Relaxed structures: HfZr3O8

The amount of N in HfZr3O8 was varied, by putting it in place of one O atom (site 2 of 4) in cells of 24 and 12 atoms. In each cell the atoms and the lattice relaxed.

N substituting for O (site 2 of 4) in HfZr3O8 (P-4m2), 6.25% N, spin-polarized, relaxed in PBEsol (VASP):
24
Lattice="0.0009 0 5.0694 -5.0694 0 -0.0009 2.5342 -10.3269 -2.5342" pbc="T T T"
O -1.268 -9.264 -1.268
N 1.267 -8.817 -1.267
O -1.268 -6.665 -1.268
O 1.267 -6.19 -1.267
Zr -0.008 -7.731 0.008
Hf -2.536 -5.162 -0.002
Zr 0.002 -2.593 -0.002
Zr -2.536 -0.009 -0.002
O 1.268 -9.264 1.268
O -1.267 -8.81 1.267
O 1.268 -6.665 1.268
O -1.267 -6.184 1.267
O -3.802 -4.121 1.267
O -1.267 -3.64 1.267
O -3.802 -1.531 1.267
O -1.267 -1.069 1.267
Zr -2.526 -7.731 2.526
Hf 0.002 -5.162 2.536
Zr -2.536 -2.593 2.536
Zr 0.002 -0.009 2.536
O -1.267 -4.121 3.802
O -3.801 -3.655 3.801
O -1.267 -1.531 3.802
O -3.801 -1.077 3.801

N substituting for O (site 2 of 4) in HfZr3O8 (P-4m2), 12.5% N, spin-polarized, relaxed in PBEsol (VASP):
12
Lattice="-2.4172 0 2.4172 2.7316 -0.0284 2.7316 -0.059 10.2674 -0.059" pbc="T T T"
Zr -0.054 7.757 -0.029
O 0.853 6.062 0.879
O -1.226 9.232 1.217
O 1.318 3.604 1.343
O 1.283 8.701 1.309
N -0.742 1.617 1.701
O 1.881 0.894 1.906
Hf 0.092 5.061 2.534
Zr 0.107 10.147 2.549
Zr 2.655 2.655 2.681
O 0.993 6.745 3.436
O 1.428 4.155 3.87
